Mn2Al4GaGe (P-3m1)

Mn2Al4GaGe was modelled from MnAl2Si (P63/mmc) by replacing Si by Ge, then making a 2 + 2 superlattice of Ge and Ga (0001) planes (on the ordered crystal's own axes).

Method
Structure relaxed by PBEsol in the program VASP. Relaxed separately: the machine-learned potential PET-OMat-S and r2SCAN (GPAW).

Computing times, on virtual CPUs of a shared Intel Xeon server
Method | k-points | One run
PBEsol (VASP) | 9×9×2 | not given
r2SCAN (GPAW) | 9×9×2 | 6.2 min on 8 CPUs
PET-OMat-S | n/a | under 1 s on 1 CPU
PBEsol+DMFT (w2dynamics) | 10×10×2 | not given
One run is the wall time to compute the 16-atom cell from scratch, at fixed geometry with those k-points, plus any analysis of its bands, orbitals and charges, which differs between methods. DMFT's k-points and times are for primitive cells, which can have fewer atoms, and one run covers its bands and all the iterations of its loop.

The formation energy's elemental references include antiferromagnetic fcc Mn. Bulk Mn2Al4GaGe (2 + 2 superlattice) was computed with parallel spins. At its relaxed geometry under PBEsol, one antiparallel start ends within 15 meV per magnetic atom, so the true order is left open.

Properties
Property | Method and value
Formation energy (eV/atom) | PBEsol gives −0.170, PET-OMat-S gives −0.143
Spin moment per atom (μB) | PBEsol gives 0.12, r2SCAN gives 0.21
Volume per atom (Å³) | PBEsol gives 14.34, PET-OMat-S gives 14.86
Bulk modulus (GPa) | PET-OMat-S gives 111

It has no band gap in PBEsol, and the states at the Fermi level are mainly Mn d. Dynamical mean-field theory (PBEsol+DMFT in w2dynamics; U = 6 eV and J = 0.76 eV on Mn d) describes the paramagnet at 600 K. Such results depend on U and J. The paramagnet is a Fermi liquid. It has a mass enhancement of 1.7 and unscreened d moments of up to 1.0 μB.

Stability
At 0 K, PET-OMat-S finds it unstable, with imaginary vibration in a supercell of 64 atoms (down to 25i cm⁻¹).

Structure
The crystal is trigonal (P-3m1). Its primitive cell in extended XYZ format, in Å:
16
Lattice="4.0904 0 0 -2.0452 3.5424 0 0 0 15.8313" pbc="T T T"
Al 0 2.362 4.559
Al 0 2.362 12.473
Al 2.045 1.181 3.356
Al 2.045 1.181 11.274
Al 2.045 1.181 0.621
Al 2.045 1.181 8.495
Al 0 2.362 7.295
Al 0 2.362 15.252
Ga 0 0 1.987
Ga 0 0 5.929
Ge 0 0 9.891
Ge 0 0 13.856
Mn 0 2.362 1.975
Mn 0 2.362 9.901
Mn 2.045 1.181 5.941
Mn 2.045 1.181 13.846